Relaxed structures: Co2MnGa

The amount of Re in Co2MnGa was varied, by putting it in place of one Mn atom in cells of 32 and 16 atoms. In each cell the atoms and the lattice relaxed.

Co2MnGa (Fm-3m), spin-polarized, relaxed in LDA (GPAW):
{"group": "Fm-3m", "cell": {"a": 5.59}, "sites": [["Co", "8c", 0.25, 0.25, 0.25], ["Ga", "4b", 0, 0, 0.5], ["Mn", "4a", 0, 0, 0]]}

Co2MnGa (Fm-3m), spin-polarized, relaxed in LAK (VASP) (doubtful):
{"group": "Fm-3m", "cell": {"a": 5.854}, "sites": [["Co", "8c", 0.25, 0.25, 0.25], ["Ga", "4b", 0, 0, 0.5], ["Mn", "4a", 0, 0, 0]]}

Re substituting for Mn in Co2MnGa (Fm-3m), 12.5% Re, spin-polarized, relaxed in r2SCAN (our DFT code):
{"group": "Fm-3m", "cell": {"a": 11.406}, "sites": [["Co", "32f", 0.1237, 0.1237, 0.1237], ["Co", "32f", 0.1254, 0.1254, 0.3746], ["Ga", "8c", 0.25, 0.25, 0.25], ["Ga", "24e", 0, 0, 0.2538], ["Mn", "4b", 0, 0, 0.5], ["Mn", "24d", 0, 0.25, 0.25], ["Re", "4a", 0, 0, 0]]}

Re substituting for Mn in Co2MnGa (Fm-3m), 12.5% Re, spin-polarized, relaxed in PBEsol (our DFT code):
{"group": "Fm-3m", "cell": {"a": 11.323}, "sites": [["Co", "32f", 0.1245, 0.1245, 0.1245], ["Co", "32f", 0.1254, 0.1254, 0.3746], ["Ga", "8c", 0.25, 0.25, 0.25], ["Ga", "24e", 0, 0, 0.2532], ["Mn", "4b", 0, 0, 0.5], ["Mn", "24d", 0, 0.25, 0.25], ["Re", "4a", 0, 0, 0]]}

Re substituting for Mn in Co2MnGa (Fm-3m), 25% Re, spin-polarized, relaxed in r2SCAN (our DFT code):
{"group": "Pm-3m", "cell": {"a": 5.729}, "sites": [["Co", "8g", 0.2479, 0.2479, 0.2479], ["Ga", "1b", 0.5, 0.5, 0.5], ["Ga", "3d", 0, 0, 0.5], ["Mn", "3c", 0, 0.5, 0.5], ["Re", "1a", 0, 0, 0]]}

Re substituting for Mn in Co2MnGa (Fm-3m), 25% Re, spin-polarized, relaxed in PBEsol (our DFT code):
{"group": "Pm-3m", "cell": {"a": 5.688}, "sites": [["Co", "8g", 0.2495, 0.2495, 0.2495], ["Ga", "1b", 0.5, 0.5, 0.5], ["Ga", "3d", 0, 0, 0.5], ["Mn", "3c", 0, 0.5, 0.5], ["Re", "1a", 0, 0, 0]]}

Re substituting for Mn in Co2MnGa (Fm-3m), 25% Re, spin-polarized, relaxed in LDA (GPAW):
{"group": "Pm-3m", "cell": {"a": 5.643}, "sites": [["Co", "8g", 0.2501, 0.2501, 0.2501], ["Ga", "1b", 0.5, 0.5, 0.5], ["Ga", "3d", 0, 0, 0.5], ["Mn", "3c", 0, 0.5, 0.5], ["Re", "1a", 0, 0, 0]]}

Re substituting for Mn in Co2MnGa (Fm-3m), 25% Re, spin-polarized, relaxed in LAK (VASP):
{"group": "Pm-3m", "cell": {"a": 5.855}, "sites": [["Co", "8g", 0.2464, 0.2464, 0.2464], ["Ga", "1b", 0.5, 0.5, 0.5], ["Ga", "3d", 0, 0, 0.5], ["Mn", "3c", 0, 0.5, 0.5], ["Re", "1a", 0, 0, 0]]}

Re substituting for Mn in Co2MnGa (Fm-3m), 25% Re, spin-polarized, relaxed in HSE06 (our DFT code) (doubtful):
{"group": "Pm-3m", "cell": {"a": 5.986}, "sites": [["Co", "8g", 0.2465, 0.2465, 0.2465], ["Ga", "1b", 0.5, 0.5, 0.5], ["Ga", "3d", 0, 0, 0.5], ["Mn", "3c", 0, 0.5, 0.5], ["Re", "1a", 0, 0, 0]]}
